Relaxed structures: Pb3CdSnTe5

The Cd and Pb atoms of Pb3CdSnTe5 were arranged in different patterns on the sites that they share. All patterns used one cell of 20 atoms with 8 of these sites, and the atoms and the lattice relaxed.

Pb3CdSnTe5 (R3m), R3m order with 29% unlike pairs, relaxed in r2SCAN (VASP):
{"group": "R3m", "cell": {"a": 4.533, "c": 55.483}, "sites": [["Cd", "3a", 0, 0, 0.2004], ["Pb", "3a", 0, 0, 0.4001], ["Pb", "3a", 0, 0, 0.5982], ["Pb", "3a", 0, 0, 0.8026], ["Sn", "3a", 0, 0, 0.9989], ["Te", "3a", 0, 0, 0.101], ["Te", "3a", 0, 0, 0.2998], ["Te", "3a", 0, 0, 0.504], ["Te", "3a", 0, 0, 0.6983], ["Te", "3a", 0, 0, 0.8967]]}

Pb3CdSnTe5 (R3m), R3m order with 29% unlike pairs, relaxed in PBEsol (VASP):
{"group": "R3m", "cell": {"a": 4.473, "c": 54.633}, "sites": [["Cd", "3a", 0, 0, 0.2004], ["Pb", "3a", 0, 0, 0.4002], ["Pb", "3a", 0, 0, 0.5981], ["Pb", "3a", 0, 0, 0.8027], ["Sn", "3a", 0, 0, 0.9988], ["Te", "3a", 0, 0, 0.101], ["Te", "3a", 0, 0, 0.2998], ["Te", "3a", 0, 0, 0.5042], ["Te", "3a", 0, 0, 0.6983], ["Te", "3a", 0, 0, 0.8965]]}

Pb3CdSnTe5 (R3m), R3m order with 21% unlike pairs, relaxed in r2SCAN (VASP):
{"group": "R3m", "cell": {"a": 4.536, "c": 110.836}, "sites": [["Cd", "3a", 0, 0, 0.0997], ["Cd", "3a", 0, 0, 0.301], ["Pb", "3a", 0, 0, 0.1995], ["Pb", "3a", 0, 0, 0.4007], ["Pb", "3a", 0, 0, 0.6021], ["Pb", "3a", 0, 0, 0.6994], ["Pb", "3a", 0, 0, 0.7986], ["Pb", "3a", 0, 0, 0.9009], ["Sn", "3a", 0, 0, 0.4989], ["Sn", "3a", 0, 0, 0.9991], ["Te", "3a", 0, 0, 0.05], ["Te", "3a", 0, 0, 0.1495], ["Te", "3a", 0, 0, 0.2514], ["Te", "3a", 0, 0, 0.3488], ["Te", "3a", 0, 0, 0.4479], ["Te", "3a", 0, 0, 0.5501], ["Te", "3a", 0, 0, 0.6493], ["Te", "3a", 0, 0, 0.7516], ["Te", "3a", 0, 0, 0.8487], ["Te", "3a", 0, 0, 0.9529]]}

Pb3CdSnTe5 (R3m), R3m order with 21% unlike pairs, relaxed in PBEsol (VASP):
{"group": "R3m", "cell": {"a": 4.477, "c": 109.103}, "sites": [["Cd", "3a", 0, 0, 0.0996], ["Cd", "3a", 0, 0, 0.301], ["Pb", "3a", 0, 0, 0.1995], ["Pb", "3a", 0, 0, 0.4008], ["Pb", "3a", 0, 0, 0.6022], ["Pb", "3a", 0, 0, 0.6994], ["Pb", "3a", 0, 0, 0.7985], ["Pb", "3a", 0, 0, 0.901], ["Sn", "3a", 0, 0, 0.4989], ["Sn", "3a", 0, 0, 0.999], ["Te", "3a", 0, 0, 0.05], ["Te", "3a", 0, 0, 0.1494], ["Te", "3a", 0, 0, 0.2515], ["Te", "3a", 0, 0, 0.3487], ["Te", "3a", 0, 0, 0.4478], ["Te", "3a", 0, 0, 0.5502], ["Te", "3a", 0, 0, 0.6492], ["Te", "3a", 0, 0, 0.7516], ["Te", "3a", 0, 0, 0.8487], ["Te", "3a", 0, 0, 0.9531]]}

Pb3CdSnTe5 (R-3m), R3m order with 14% unlike pairs, relaxed in PBEsol (VASP):
{"group": "R-3m", "cell": {"a": 4.479, "c": 109.025}, "sites": [["Cd", "6c", 0, 0, 0.0495], ["Pb", "6c", 0, 0, 0.1493], ["Pb", "6c", 0, 0, 0.3506], ["Pb", "6c", 0, 0, 0.4478], ["Sn", "6c", 0, 0, 0.2526], ["Te", "3a", 0, 0, 0], ["Te", "3b", 0, 0, 0.5], ["Te", "6c", 0, 0, 0.0972], ["Te", "6c", 0, 0, 0.2014], ["Te", "6c", 0, 0, 0.2984], ["Te", "6c", 0, 0, 0.3977]]}

Pb3CdSnTe5 (R3m), R3m order with 7% unlike pairs, unstable to distortion according to a learned potential, relaxed in r2SCAN (VASP):
{"group": "R3m", "cell": {"a": 4.533, "c": 110.997}, "sites": [["Cd", "3a", 0, 0, 0.2986], ["Cd", "3a", 0, 0, 0.6018], ["Pb", "3a", 0, 0, 0.0996], ["Pb", "3a", 0, 0, 0.2019], ["Pb", "3a", 0, 0, 0.3983], ["Pb", "3a", 0, 0, 0.6969], ["Pb", "3a", 0, 0, 0.801], ["Pb", "3a", 0, 0, 0.9032], ["Sn", "3a", 0, 0, 0.5015], ["Sn", "3a", 0, 0, 0.9965], ["Te", "3a", 0, 0, 0.0478], ["Te", "3a", 0, 0, 0.1519], ["Te", "3a", 0, 0, 0.2539], ["Te", "3a", 0, 0, 0.3465], ["Te", "3a", 0, 0, 0.4504], ["Te", "3a", 0, 0, 0.5525], ["Te", "3a", 0, 0, 0.6472], ["Te", "3a", 0, 0, 0.7491], ["Te", "3a", 0, 0, 0.8512], ["Te", "3a", 0, 0, 0.9505]]}

Pb3CdSnTe5 (R3m), R3m order with 7% unlike pairs, unstable to distortion according to a learned potential, relaxed in PBEsol (VASP):
{"group": "R3m", "cell": {"a": 4.473, "c": 109.289}, "sites": [["Cd", "3a", 0, 0, 0.398], ["Cd", "3a", 0, 0, 0.7013], ["Pb", "3a", 0, 0, 0.0965], ["Pb", "3a", 0, 0, 0.1989], ["Pb", "3a", 0, 0, 0.3032], ["Pb", "3a", 0, 0, 0.6018], ["Pb", "3a", 0, 0, 0.7978], ["Pb", "3a", 0, 0, 0.9004], ["Sn", "3a", 0, 0, 0.0036], ["Sn", "3a", 0, 0, 0.4984], ["Te", "3a", 0, 0, 0.0495], ["Te", "3a", 0, 0, 0.1489], ["Te", "3a", 0, 0, 0.2511], ["Te", "3a", 0, 0, 0.3531], ["Te", "3a", 0, 0, 0.4475], ["Te", "3a", 0, 0, 0.5497], ["Te", "3a", 0, 0, 0.6538], ["Te", "3a", 0, 0, 0.746], ["Te", "3a", 0, 0, 0.8482], ["Te", "3a", 0, 0, 0.9524]]}
